Relaxed structures: Ca5Ag3

One point defect at a time was put into Ca5Ag3: Ag vacancy (10-fold site); Ca-on-Ag antisite (9-fold site); Ag interstitial. The perfect cell has 32 atoms. Its lattice was held, and the atoms relaxed.

Ca5Ag3 (Fmmm), relaxed in r2SCAN (VASP):
{"group": "Fmmm", "cell": {"a": 11.256, "b": 11.256, "c": 14.985}, "sites": [["Ag", "8f", 0.25, 0.25, 0.25], ["Ag", "8g", 0.1247, 0, 0], ["Ag", "8h", 0, 0.1246, 0.5], ["Ca", "8e", 0.25, 0.25, 0], ["Ca", "16m", 0, 0.1689, 0.1452], ["Ca", "16n", 0.1691, 0, 0.3548]]}

Ca5Ag3 (Fmmm), relaxed in PBEsol (VASP):
{"group": "Fmmm", "cell": {"a": 11.122, "b": 11.122, "c": 14.721}, "sites": [["Ag", "8f", 0.25, 0.25, 0.25], ["Ag", "8g", 0.125, 0, 0], ["Ag", "8h", 0, 0.1249, 0.5], ["Ca", "8e", 0.25, 0.25, 0], ["Ca", "16m", 0, 0.1688, 0.145], ["Ca", "16n", 0.169, 0, 0.355]]}

A neutral Ag vacancy (10-fold site) in Ca5Ag3 (Fmmm), 32-atom cell, relaxed in r2SCAN (VASP):
{"group": "C222", "cell": {"a": 11.256, "b": 14.985, "c": 11.256}, "sites": [["Ag", "2b", 0, 0.5, 0], ["Ag", "2c", 0, 0.5, 0.5], ["Ag", "2d", 0, 0, 0.5], ["Ag", "4k", 0.25, 0.25, 0.1246], ["Ag", "4k", 0.25, 0.25, 0.3756], ["Ag", "8l", 0.1245, 0.2501, 0.7512], ["Ca", "4g", 0, 0.2558, 0], ["Ca", "4h", 0, 0.256, 0.5], ["Ca", "8l", 0.0817, 0.1075, 0.2568], ["Ca", "8l", 0.0834, 0.3966, 0.2497], ["Ca", "8l", 0.2468, 0.3937, 0.917], ["Ca", "8l", 0.2469, 0.1046, 0.5819]]}

A neutral Ag vacancy (10-fold site) in Ca5Ag3 (Fmmm), 32-atom cell, relaxed in PBEsol (VASP):
{"group": "C222", "cell": {"a": 11.122, "b": 14.721, "c": 11.122}, "sites": [["Ag", "2b", 0, 0.5, 0], ["Ag", "2c", 0, 0.5, 0.5], ["Ag", "2d", 0, 0, 0.5], ["Ag", "4k", 0.25, 0.25, 0.1245], ["Ag", "4k", 0.25, 0.25, 0.3762], ["Ag", "8l", 0.1242, 0.25, 0.7512], ["Ca", "4g", 0, 0.2556, 0], ["Ca", "4h", 0, 0.2559, 0.5], ["Ca", "8l", 0.082, 0.1075, 0.257], ["Ca", "8l", 0.0834, 0.3964, 0.2497], ["Ca", "8l", 0.2465, 0.3936, 0.917], ["Ca", "8l", 0.247, 0.1046, 0.5822]]}

A neutral Ca-on-Ag antisite (9-fold site) in Ca5Ag3 (Fmmm), 32-atom cell, relaxed in r2SCAN (VASP):
{"group": "Amm2", "cell": {"a": 11.256, "b": 14.985, "c": 11.256}, "sites": [["Ag", "2a", 0, 0, 0.105], ["Ag", "2b", 0.5, 0, 0.6314], ["Ag", "2b", 0.5, 0, 0.8826], ["Ag", "4c", 0.1235, 0, 0.7523], ["Ag", "4c", 0.373, 0, 0.2523], ["Ag", "8f", 0.2517, 0.2422, 0.4972], ["Ca", "2a", 0, 0, 0.3554], ["Ca", "4c", 0.248, 0, 0.0012], ["Ca", "4c", 0.2616, 0, 0.5079], ["Ca", "4d", 0, 0.1493, 0.5951], ["Ca", "4d", 0, 0.153, 0.9192], ["Ca", "4e", 0.5, 0.146, 0.4194], ["Ca", "4e", 0.5, 0.146, 0.0834], ["Ca", "8f", 0.1823, 0.1557, 0.2376], ["Ca", "8f", 0.3347, 0.1419, 0.7561]]}

A neutral Ca-on-Ag antisite (9-fold site) in Ca5Ag3 (Fmmm), 32-atom cell, relaxed in PBEsol (VASP):
{"group": "Amm2", "cell": {"a": 11.122, "b": 14.721, "c": 11.122}, "sites": [["Ag", "2a", 0, 0, 0.1097], ["Ag", "2b", 0.5, 0, 0.6306], ["Ag", "2b", 0.5, 0, 0.882], ["Ag", "4c", 0.1239, 0, 0.7508], ["Ag", "4c", 0.3732, 0, 0.2517], ["Ag", "8f", 0.251, 0.2427, 0.497], ["Ca", "2a", 0, 0, 0.3624], ["Ca", "4c", 0.2484, 0, 0.0006], ["Ca", "4c", 0.2618, 0, 0.5074], ["Ca", "4d", 0, 0.151, 0.5963], ["Ca", "4d", 0, 0.1517, 0.9191], ["Ca", "4e", 0.5, 0.1457, 0.4188], ["Ca", "4e", 0.5, 0.1459, 0.0828], ["Ca", "8f", 0.1814, 0.1543, 0.2378], ["Ca", "8f", 0.3346, 0.1423, 0.7553]]}

A neutral Ag interstitial in Ca5Ag3 (Fmmm), 32-atom cell, relaxed in r2SCAN (VASP):
33
Lattice="-3.9796 -3.9796 -7.4925 -3.9796 -3.9796 7.4925 -7.9592 7.9592 0" pbc="T T T"
Ca -11.913 3.961 -7.423
Ca -5.267 -1.283 -5.364
Ca -10.407 1.356 -5.211
Ag -4.074 -3.93 -3.99
Ag -7.863 -0.232 -3.883
Ag -7.657 2.411 -3.11
Ca -5.064 1.396 -2.259
Ca -6.465 -2.71 -2.208
Ca -10.621 -1.36 -2.243
Ca -2.646 -1.3 -2.151
Ca -13.351 1.337 -2.184
Ca -10.016 3.047 -1.915
Ca -7.939 0.193 -0.545
Ag -8.852 -2.955 -0.161
Ag -6.989 3.065 -0.158
Ag -12.939 -1.031 -0.072
Ag -6.944 -4.998 0.041
Ca -11.902 -3.961 -0.037
Ag -4.971 -0.941 -0.048
Ag -11.052 1.033 -0.008
Ag -2.937 1.02 0.009
Ag -8.977 5.041 0.139
Ca -4.127 -3.924 0.482
Ca -10.308 -1.224 1.869
Ca -6.721 -2.421 2.118
Ca -5.39 1.34 2.074
Ca -9.201 2.617 2.136
Ca -2.644 -1.266 2.193
Ca -13.241 1.169 2.277
Ag -4.018 -3.967 3.727
Ag -7.899 0.069 3.804
Ca -10.667 1.312 5.246
Ca -5.268 -1.355 5.296

A neutral Ag interstitial in Ca5Ag3 (Fmmm), 32-atom cell, relaxed in PBEsol (VASP):
33
Lattice="-3.9324 -3.9324 -7.3606 -3.9324 -3.9324 7.3606 -7.8647 7.8647 0" pbc="T T T"
Ca -11.77 3.921 -7.294
Ca -5.204 -1.264 -5.277
Ca -10.283 1.341 -5.118
Ag -4.028 -3.881 -3.928
Ag -7.771 -0.229 -3.822
Ag -7.554 2.393 -3.041
Ca -6.387 -2.68 -2.171
Ca -10.503 -1.338 -2.203
Ca -4.994 1.364 -2.221
Ca -2.609 -1.291 -2.108
Ca -13.186 1.329 -2.146
Ca -9.897 3.022 -1.876
Ca -7.849 0.185 -0.544
Ag -8.747 -2.922 -0.173
Ag -6.909 3.025 -0.165
Ag -12.788 -1.022 -0.07
Ag -6.85 -4.943 0.044
Ca -11.766 -3.916 -0.041
Ag -4.916 -0.934 -0.047
Ag -10.919 1.023 -0.006
Ag -2.902 1.008 0.015
Ag -8.867 4.991 0.153
Ca -4.07 -3.876 0.478
Ca -10.18 -1.221 1.828
Ca -5.342 1.327 2.033
Ca -6.643 -2.397 2.076
Ca -9.091 2.578 2.095
Ca -2.629 -1.24 2.158
Ca -13.074 1.145 2.242
Ag -3.969 -3.917 3.67
Ag -7.816 0.062 3.741
Ca -5.207 -1.34 5.205
Ca -10.54 1.31 5.158
